Relaxed structures: PaSb2

Films of PaSb2 with (100) faces were cut to different thicknesses. Each has the bulk's composition, and bare surfaces. The in-plane lattice was held at the bulk's, and all atoms relaxed.

PaSb2 (P4/nmm), relaxed in r2SCAN:
{"group": "P4/nmm", "origin": 2, "cell": {"a": 4.331, "c": 8.766}, "sites": [["Pa", "2c", 0.25, 0.25, 0.7253], ["Sb", "2a", 0.25, 0.75, 0], ["Sb", "2c", 0.25, 0.25, 0.3632]]}

PaSb2 (P4/nmm), relaxed in PBEsol:
{"group": "P4/nmm", "origin": 2, "cell": {"a": 4.283, "c": 8.604}, "sites": [["Pa", "2c", 0.25, 0.25, 0.7219], ["Sb", "2a", 0.25, 0.75, 0], ["Sb", "2c", 0.25, 0.25, 0.3587]]}

The (100) surface of PaSb2 (P4/nmm), 4.3 Å film, relaxed in r2SCAN:
6
Lattice="4.3308 0 0 0 8.7659 0 0 0 15.1416" pbc="T T F"
Sb 0 3.825 5.907
Sb 2.165 8.256 6.499
Pa 2.165 2.486 7.477
Pa 0 6.28 7.665
Sb 0 0.51 8.643
Sb 2.165 4.941 9.235

The (100) surface of PaSb2 (P4/nmm), 4.3 Å film, relaxed in PBEsol:
6
Lattice="4.2831 0 0 0 8.6041 0 0 0 15.1416" pbc="T T F"
Sb 0 3.496 6.021
Sb 2.142 8.243 6.434
Pa 0 6.176 7.383
Pa 2.142 2.428 7.759
Sb 0 0.361 8.708
Sb 2.142 5.108 9.12

The (100) surface of PaSb2 (P4/nmm), 6.4 Å film, relaxed in r2SCAN:
9
Lattice="4.3308 0 0 0 8.7659 0 0 0 17.2832" pbc="T T F"
Sb 2.165 8.61 6.39
Sb 0 3.318 6.537
Pa 0 6.299 6.728
Sb 0 0.048 8.642
Pa 2.165 2.47 8.642
Sb 2.165 5.562 8.642
Pa 0 6.299 10.555
Sb 0 3.318 10.746
Sb 2.165 8.61 10.893

The (100) surface of PaSb2 (P4/nmm), 6.4 Å film, relaxed in PBEsol:
9
Lattice="4.2831 0 0 0 8.6041 0 0 0 17.2832" pbc="T T F"
Sb 2.142 8.499 6.424
Sb 0 3.211 6.558
Pa 0 6.173 6.725
Sb 0 0.039 8.642
Pa 2.142 2.414 8.642
Sb 2.142 5.494 8.642
Pa 0 6.173 10.558
Sb 0 3.211 10.725
Sb 2.142 8.499 10.859

The (100) surface of PaSb2 (P4/nmm), 8.6 Å film, relaxed in r2SCAN:
12
Lattice="4.3308 0 0 0 8.7659 0 0 0 19.4248" pbc="T T F"
Sb 2.165 8.379 6.287
Sb 0 3.295 6.352
Pa 0 6.238 6.901
Pa 2.165 2.357 8.303
Sb 0 8.738 8.667
Sb 2.165 5.539 8.948
Sb 0 3.227 10.477
Sb 2.165 0.028 10.758
Pa 0 6.409 11.122
Pa 2.165 2.528 12.524
Sb 0 0.387 13.138
Sb 2.165 5.471 13.073

The (100) surface of PaSb2 (P4/nmm), 8.6 Å film, relaxed in PBEsol:
12
Lattice="4.2831 0 0 0 8.6041 0 0 0 19.4248" pbc="T T F"
Sb 0 3.158 6.378
Sb 2.142 8.249 6.351
Pa 0 6.072 6.915
Pa 2.142 2.305 8.347
Sb 0 8.566 8.667
Sb 2.142 5.462 8.956
Sb 0 3.142 10.468
Sb 2.142 0.038 10.758
Pa 0 6.3 11.078
Pa 2.142 2.532 12.51
Sb 2.142 5.446 13.047
Sb 0 0.355 13.074

The (100) surface of PaSb2 (P4/nmm), 10.7 Å film, relaxed in r2SCAN:
15
Lattice="4.3308 0 0 0 8.7659 0 0 0 21.5664" pbc="T T F"
Sb 2.165 8.512 6.241
Sb 0 3.331 6.481
Pa 0 6.319 6.768
Pa 2.165 2.427 8.489
Sb 0 0.05 8.579
Sb 2.165 5.556 8.763
Sb 2.165 0.069 10.783
Sb 0 3.191 10.783
Pa 0 6.417 10.783
Sb 2.165 5.556 12.803
Sb 0 0.05 12.988
Pa 2.165 2.427 13.078
Pa 0 6.319 14.798
Sb 0 3.331 15.086
Sb 2.165 8.512 15.325

The (100) surface of PaSb2 (P4/nmm), 10.7 Å film, relaxed in PBEsol:
15
Lattice="4.2831 0 0 0 8.6041 0 0 0 21.5664" pbc="T T F"
Sb 2.142 8.434 6.331
Sb 0 3.22 6.518
Pa 0 6.181 6.794
Pa 2.142 2.39 8.531
Sb 0 0.042 8.603
Sb 2.142 5.487 8.77
Sb 2.142 0.055 10.783
Sb 0 3.094 10.783
Pa 0 6.267 10.783
Sb 2.142 5.487 12.796
Sb 0 0.042 12.964
Pa 2.142 2.39 13.036
Pa 0 6.181 14.773
Sb 0 3.22 15.049
Sb 2.142 8.434 15.235
